Relaxed structures: LuNi5

In LuNi5, every Ni atom was replaced by Al, Ti, Mn or Ru. Each began in the structure of LuNi5, and the atoms and the lattice relaxed within its symmetry.

LuAl5 (P6/mmm), unstable to distortion according to a learned potential, relaxed in PBEsol (VASP):
{"group": "P6/mmm", "cell": {"a": 5.399, "c": 4.388}, "sites": [["Al", "2c", "1/3", "2/3", 0], ["Al", "3g", 0, 0.5, 0.5], ["Lu", "1a", 0, 0, 0]]}

LuTi5 (P6/mmm), unstable to distortion according to a learned potential, relaxed in PBEsol (VASP):
{"group": "P6/mmm", "cell": {"a": 5.748, "c": 4.031}, "sites": [["Lu", "1a", 0, 0, 0], ["Ti", "2c", "1/3", "2/3", 0], ["Ti", "3g", 0, 0.5, 0.5]]}

LuRu5 (P6/mmm), spin-polarized, unstable to distortion according to a learned potential, relaxed in PBEsol (VASP) (doubtful):
{"group": "P6/mmm", "cell": {"a": 5.07, "c": 4.299}, "sites": [["Lu", "1a", 0, 0, 0], ["Ru", "2c", "1/3", "2/3", 0], ["Ru", "3g", 0, 0.5, 0.5]]}

LuMn5 (P6/mmm), held on the lattice of LuNi5, spin-polarized, relaxed in PBE (ABINIT):
{"group": "P6/mmm", "cell": {"a": 4.838, "c": 3.959}, "sites": [["Lu", "1a", 0, 0, 0], ["Mn", "2c", "1/3", "2/3", 0], ["Mn", "3g", 0, 0.5, 0.5]]}

LuMn5 (P6/mmm), held on the lattice of LuNi5, spin-polarized, relaxed in PBEsol (VASP) (doubtful):
{"group": "P6/mmm", "cell": {"a": 4.762, "c": 3.896}, "sites": [["Lu", "1a", 0, 0, 0], ["Mn", "2c", "1/3", "2/3", 0], ["Mn", "3g", 0, 0.5, 0.5]]}
